Computed properties of AuSnSb (P4222)

This crystal was built from CuSnSb (F-43m) by replacing Cu by Au, then rearranging the Sn and Sb atoms into a pattern of space group P4222.

Method
Structure relaxed by r2SCAN in the program VASP. Also run on that structure: the hybrid HSE06 (VASP). Relaxed separately: PBEsol (VASP) and the machine-learned potential PET-MAD-S 1.6.

Computing times, on virtual CPUs of a shared Intel Xeon server
Method | k-points | One run
r2SCAN (VASP) | 5×5×5 | not given
r2SCAN (GPAW) | 5×5×5 | 10 min on 8 CPUs
PBEsol (VASP) | 5×5×5 | not given
revTPSS (VASP) | 5×5×5 | not given
HSE06 (VASP) | 6×6×6 | not given
PET-MAD-S 1.6 | n/a | under 1 s on 1 CPU
One run is the wall time to compute the 12-atom cell from scratch, at fixed geometry with those k-points, plus any analysis of its bands, orbitals and charges, which differs between methods. HSE06 (VASP) takes its exact exchange from every second k-point along each axis.

HSE06 tends to make a metal's bands too wide and its moments too large, so a GGA is often nearer to measurement. The density of states is a broadened average over interpolated bands, and can be 20% or more from the value at the Fermi level itself.

Structure
data_AuSnSb
_symmetry_space_group_name_H-M 'P4222'
_symmetry_Int_Tables_number 93
_cell_length_a 6.79
_cell_length_b 6.79
_cell_length_c 6.759
_cell_angle_alpha 90
_cell_angle_beta 90
_cell_angle_gamma 90
loop_
_atom_site_label
_atom_site_fract_x
_atom_site_fract_y
_atom_site_fract_z
Au1 0.2461 0.2461 0.25
Sn1 0.5 0 0
Sn2 0 0 0
Sb1 0.5 0.5 0
Sb2 0 0.5 0

Properties
Method | Formation energy (eV/atom) | Volume per atom (Å³) | Density of states within 0.4 eV of E_F (states/eV per atom)
r2SCAN | 0.045 | 25.97 | 0.38
HSE06 | n/a | n/a | 0.33
PBEsol | −0.060 | 25.30 | 0.39
PET-MAD-S 1.6 | 0.047 | 25.97 | n/a

It has no band gap in r2SCAN. It has none in HSE06 either.

Stability
At 0 K, PET-MAD-S 1.6 finds almost no stiffness against one strain. In r2SCAN another ordering, of space group F-43m, lies 21 meV/atom lower.